Relaxed structures: PrAlO3

In PrAlO3, every Pr atom was replaced by La, Gd or Dy. Each began in the structure of PrAlO3, and the atoms and the lattice relaxed within its symmetry.

DyAlO3 (R-3c), held on the lattice of PrAlO3, spin-polarized, relaxed in PBEsol (VASP):
{"group": "R-3c", "cell": {"a": 5.305, "c": 12.88}, "sites": [["Al", "6b", 0, 0, 0], ["Dy", "6a", 0, 0, 0.25], ["O", "18e", 0, 0.426, 0.75]]}
